Ag6Cu3Al2In (C2/m)

Ag6Cu3Al2In was built from Ni2CuAl (P4/mmm) by replacing Ni by Ag, then replacing 33.3% of the Al by In in an ordered pattern.

The geometry is from r2SCAN (our DFT code, 500 eV cutoff) under symmetry constraints. Values from PBEsol (our DFT code) and the machine-learned potential MACE-MPA-0 follow a separate relaxation.

Computing times, on virtual CPUs of a shared AMD EPYC server
Method | k-points | One run
r2SCAN (our DFT code) | 6×6×5 | 1.8 min on 1 CPU
r2SCAN (GPAW) | 6×6×5 | not given
PBEsol (our DFT code) | 6×6×5 | 66 s on 1 CPU
r2SCAN+D3(BJ)-ATM (our DFT code) | 6×6×5 | 70 s on 1 CPU
HSE06 (our DFT code) | 6×6×5 | 94 s on 8 CPUs
MACE-MPA-0 | n/a | under 1 s on 1 CPU
One run is the wall time to compute the 12-atom cell from scratch, at fixed geometry with those k-points, plus any analysis of its bands, orbitals and charges, which differs between methods.

The density of states is a broadened average over interpolated bands, and can be 20% or more from the value at the Fermi level itself.

Method | Formation energy (eV/atom) | Volume per atom (Å³) | Bulk modulus (GPa) | Density of states within 0.4 eV of E_F (states/eV per atom)
r2SCAN | 0.011 | 15.74 | n/a | 0.29
PBEsol | −0.033 | 15.39 | 123 | 0.31
MACE-MPA-0 | −0.002 | 16.22 | 92 | n/a

It has no band gap in r2SCAN. It has none in HSE06 either.

At 0 K, PBEsol finds no imaginary vibration at the zone centre. Its r2SCAN energy of mixing from Ag2CuAl and Ag2CuIn in the P4/mmm structure is +7 meV/atom.

The crystal is monoclinic (C2/m). Its primitive cell in POSCAR format:
Ag6Cu3Al2In
1.0
-3.9856 0.0025 -4.0056
-0.0025 3.9856 -4.0056
3.9475 -3.9475 -3.9644
In Al Ag Cu
1 2 6 3
Direct
0.5 0.5 0
0.8372 0.8372 0.3268
0.1628 0.1628 0.6732
0.6637 0.1584 0.658
0 0.5 0
0.3363 0.8416 0.342
0.5 0 0
0.8416 0.3363 0.342
0.1584 0.6637 0.658
0 0 0
0.3317 0.3317 0.3392
0.6683 0.6683 0.6608